Tetragonal MgCu2SnTe4 from first principles

This crystal was built from MgCu2SnSe4 (P-42m) by replacing Se by Te.

We optimised the atoms and lattice with plane-wave r2SCAN in our DFT code, keeping the symmetry. For comparison we relaxed it with PBEsol (our DFT code) and the machine-learned potential PET-OMat-S.

Computing times, on virtual CPUs of a shared AMD EPYC server
Method | k-points | One run
r2SCAN (our DFT code) | 6×6×6 | 2.9 min on 1 CPU
PBEsol (our DFT code) | 6×6×6 | 78 s on 1 CPU
MS-PBEl (VASP) | 6×6×6 | not given
LAK (VASP) | 6×6×6 | not given
HSE06 (VASP) | 6×6×6 | not given
PET-OMat-S | n/a | under 1 s on 1 CPU
One run is the wall time to compute the 8-atom cell from scratch, at fixed geometry with those k-points, plus any analysis of its bands, orbitals and charges, which differs between methods. HSE06 (VASP) takes its exact exchange from every second k-point along each axis.

For the thermal conductivity, force constants were fitted to randomly displaced supercells, with k-meshes of their own, for the phonons' Boltzmann equation with three-phonon, four-phonon and isotope scattering. The crystal is perfect, ordered and at its 0 K volume, and conduction and scattering by electrons are left out. With r2SCAN or PBEsol, half of about 90 measured crystals came within a fifth and nine in ten within a factor of 2, not counting the softest and most anharmonic, for which no value is given. Where a gap was too narrow for Born charges, long-range dipole forces are left out, which in tests changed a value by up to about 10%. A learned potential lacks long-range dipole forces, and is typically 10 to 25% from DFT.

The crystal is tetragonal, P-42m (No. 111), with a = 6.220 Å, c = 6.197 Å. Its sites are Mg 1b (1/2, 1/2, 1/2); Cu 2e (0, 1/2, 0); Te 4n (0.253, 0.747, 0.220); Sn 1c (0, 0, 1/2).

At 0 K, r2SCAN finds no imaginary vibration at the zone centre.

Method | Formation energy (eV/atom) | Volume per atom (Å³) | Mean lattice thermal conductivity at 300 K (W/(m K)) | Bulk modulus (GPa)
r2SCAN | −0.375 | 29.97 | 7.06 | n/a
PBEsol | −0.256 | 29.30 | 6.46 | 49
PET-OMat-S | −0.316 | 30.69 | 5.27 | 42

It has no band gap in r2SCAN, and the states at the Fermi level are mainly Te p and Cu d. It has none in HSE06 either.